Relaxed structures: W2SnS4Se2

In a sheet of W2SnS4Se2, a fraction x of the S atoms was replaced by Te. Every composition used one cell of 9 atoms with 4 of these sites, and the atoms and the in-plane lattice relaxed.

A sheet of W2SnTeS3Se2, relaxed in r2SCAN (VASP):
9
Lattice="-9.6529 -0.0913 0 0.6023 -3.2662 0 0 0 16.5238" pbc="T T F"
Se -8.627 -1.591 6.396
S -2.113 -0.39 6.704
S -4.475 -2.514 6.776
Sn -6.414 -1.183 8.009
W -0.213 -0.039 8.111
W -2.645 -2.176 8.233
S -8.568 -1.58 9.557
Se -1.97 -0.363 9.889
Te -4.595 -2.536 10.198

A sheet of W2SnTeS3Se2, relaxed in PBEsol (VASP):
9
Lattice="-9.5541 -0.0945 0 0.5946 -3.2247 0 0 0 16.5238" pbc="T T F"
Se -8.549 -1.576 6.4
S -2.089 -0.385 6.689
S -4.42 -2.482 6.763
Sn -6.352 -1.171 8.014
W -0.216 -0.04 8.12
W -2.612 -2.149 8.229
S -8.486 -1.565 9.571
Se -1.956 -0.361 9.906
Te -4.54 -2.504 10.181

A sheet of W2SnTe2S2Se2, relaxed in r2SCAN (VASP):
9
Lattice="-9.8397 -0.0932 0 0.6139 -3.3292 0 0 0 16.6073" pbc="T T F"
Te -4.557 -2.562 6.161
Se -8.796 -1.622 6.758
S -2.078 -0.383 6.752
W -2.684 -2.216 8.21
Sn -6.409 -1.182 8.304
W -0.331 -0.061 8.323
S -4.591 -2.568 9.609
Se -2.222 -0.41 9.953
Te -8.719 -1.608 10.168

A sheet of W2SnTe2S2Se2, relaxed in PBEsol (VASP):
9
Lattice="-9.7205 -0.1001 0 0.6036 -3.2734 0 0 0 16.6073" pbc="T T F"
Te -4.502 -2.523 6.175
Se -8.683 -1.601 6.743
S -2.066 -0.381 6.716
W -2.643 -2.18 8.209
Sn -6.327 -1.167 8.32
W -0.343 -0.063 8.304
S -4.523 -2.526 9.642
Se -2.193 -0.404 9.969
Te -8.63 -1.591 10.158

A sheet of W2SnTe3SSe2, relaxed in r2SCAN (VASP):
9
Lattice="-9.9482 -0.0988 0 0.619 -3.3571 0 0 0 16.7028" pbc="T T F"
Te -2.235 -0.412 6.274
Se -8.813 -1.625 6.639
S -4.688 -2.6 6.907
Sn -6.469 -1.193 8.193
W -0.35 -0.065 8.17
W -2.704 -2.234 8.265
Se -2.116 -0.39 9.907
Te -8.831 -1.628 9.981
Te -4.632 -2.59 10.318

A sheet of W2SnTe3SSe2, relaxed in PBEsol (VASP):
9
Lattice="-9.8527 -0.1146 0 0.6071 -3.2924 0 0 0 16.7028" pbc="T T F"
Te -2.221 -0.41 6.258
Se -8.749 -1.613 6.633
S -4.614 -2.553 6.901
Sn -6.425 -1.185 8.176
W -0.372 -0.069 8.175
W -2.662 -2.193 8.277
Te -8.747 -1.613 9.975
Se -2.095 -0.386 9.955
Te -4.583 -2.547 10.304

A sheet of W2SnTe4Se2, relaxed in r2SCAN (VASP):
9
Lattice="-10.3381 -0.1732 0 0.6181 -3.3523 0 0 0 16.7744" pbc="T T F"
Te -2.157 -0.398 6.352
Te -4.887 -2.634 6.456
Se -9.22 -1.7 6.81
W -2.749 -2.24 8.27
W -0.346 -0.064 8.324
Sn -6.896 -1.272 8.41
Se -2.225 -0.41 9.94
Te -4.768 -2.612 10.215
Te -9.284 -1.712 10.189

A sheet of W2SnTe4Se2, relaxed in PBEsol (VASP):
9
Lattice="-10.3354 -0.2233 0 0.6001 -3.2544 0 0 0 16.7744" pbc="T T F"
Te -2.148 -0.396 6.325
Te -4.855 -2.578 6.44
Se -9.248 -1.705 6.809
W -2.732 -2.186 8.275
W -0.381 -0.07 8.329
Sn -6.94 -1.28 8.403
Se -2.226 -0.41 9.984
Te -4.75 -2.558 10.213
Te -9.307 -1.716 10.189
